Orthorhombic WPt2Co from first principles

This crystal was derived from WRh2Co (Cmcm) by replacing Rh by Pt.

Method
PBEsol: plane-wave DFT (our DFT code), gave the structure
HSE06: hybrid DFT (our DFT code), at the PBEsol geometry
MACE-MPA-0: machine-learned potential, relaxed for itself
r2SCAN: meta-GGA DFT (VASP), at the PBEsol geometry

Computing times, on virtual CPUs of a shared AMD EPYC server
Method | k-points | One run
PBEsol (our DFT code) | 8×8×8 | 2.2 min on 1 CPU
r2SCAN (VASP) | 8×8×8 | not given
MS1 (VASP) | 8×8×8 | not given
HSE06 (our DFT code) | 7×7×7 | 3.9 min on 12 CPUs
MACE-MPA-0 | n/a | under 1 s on 1 CPU
One run is the wall time to compute the 8-atom cell from scratch, at fixed geometry with those k-points, plus any analysis of its bands, orbitals and charges, which differs between methods.

HSE06 tends to make a metal's bands too wide and its moments too large, so a GGA is often nearer to measurement. The density of states is a broadened average over interpolated bands, and can be 20% or more from the value at the Fermi level itself. Bulk WPt2Co was computed with parallel spins. At its relaxed geometry under PBEsol, the lower of two antiparallel starts ends within 15 meV per magnetic atom, so the true order is left open.

Structure
The crystal is orthorhombic (Cmcm). Its primitive cell in fractional coordinates:
a, b, c = 5.434, 5.434, 4.386 Å; α, β, γ = 90°, 90°, 121.18°
Co 0.3263 0.6737 0.25
Co 0.6737 0.3263 0.75
Pt 0.837 0.6625 0.25
Pt 0.163 0.3375 0.75
Pt 0.6625 0.837 0.75
Pt 0.3375 0.163 0.25
W 0.8267 0.1733 0.25
W 0.1733 0.8267 0.75

Stability
At 0 K, MACE-MPA-0 finds no imaginary vibration in a supercell of 64 atoms.

Properties
Property | Method and value
Formation energy (eV/atom) | PBEsol gives −0.205, MACE-MPA-0 gives −0.209
Spin moment per atom (μB) | PBEsol gives 0.11, HSE06 gives 0.71, r2SCAN gives 0.38
Volume per atom (Å³) | PBEsol gives 13.85, MACE-MPA-0 gives 14.28
Bulk modulus (GPa) | MACE-MPA-0 gives 293
Density of states at E_F (states/eV per atom) | PBEsol gives 0.89, HSE06 gives 0.41, r2SCAN gives 0.90

It has no band gap in PBEsol, and the states at the Fermi level are mainly Co d and Pt d. It has none in HSE06 either.